Relaxed structures: CuZn2O3

The Cu and Zn atoms of CuZn2O3 were arranged in different patterns on the sites that they share. All patterns used one cell of 12 atoms with 6 of these sites, and the atoms and the lattice relaxed.

CuZn2O3 (P3m1), P3m1 order with 33% unlike pairs, spin-polarized, relaxed in PBE (VASP):
{"group": "P3m1", "cell": {"a": 3.257, "c": 15.945}, "sites": [["Cu", "1b", "1/3", "2/3", 0.3347], ["Cu", "1b", "1/3", "2/3", 0.6685], ["O", "1b", "1/3", "2/3", 0.2068], ["O", "1b", "1/3", "2/3", 0.5393], ["O", "1b", "1/3", "2/3", 0.8731], ["O", "1c", "2/3", "1/3", 0.0403], ["O", "1c", "2/3", "1/3", 0.3725], ["O", "1c", "2/3", "1/3", 0.705], ["Zn", "1b", "1/3", "2/3", 0.9998], ["Zn", "1c", "2/3", "1/3", 0.1673], ["Zn", "1c", "2/3", "1/3", 0.5004], ["Zn", "1c", "2/3", "1/3", 0.8318]]}

CuZn2O3 (P3m1), P3m1 order with 17% unlike pairs, spin-polarized, relaxed in PBE (VASP):
{"group": "P3m1", "cell": {"a": 3.262, "c": 15.884}, "sites": [["Cu", "1b", "1/3", "2/3", 0.6678], ["Cu", "1c", "2/3", "1/3", 0.8316], ["O", "1b", "1/3", "2/3", 0.2062], ["O", "1b", "1/3", "2/3", 0.5411], ["O", "1b", "1/3", "2/3", 0.8697], ["O", "1c", "2/3", "1/3", 0.0382], ["O", "1c", "2/3", "1/3", 0.374], ["O", "1c", "2/3", "1/3", 0.7066], ["Zn", "1b", "1/3", "2/3", 0.3329], ["Zn", "1b", "1/3", "2/3", 0.9964], ["Zn", "1c", "2/3", "1/3", 0.1649], ["Zn", "1c", "2/3", "1/3", 0.501]]}
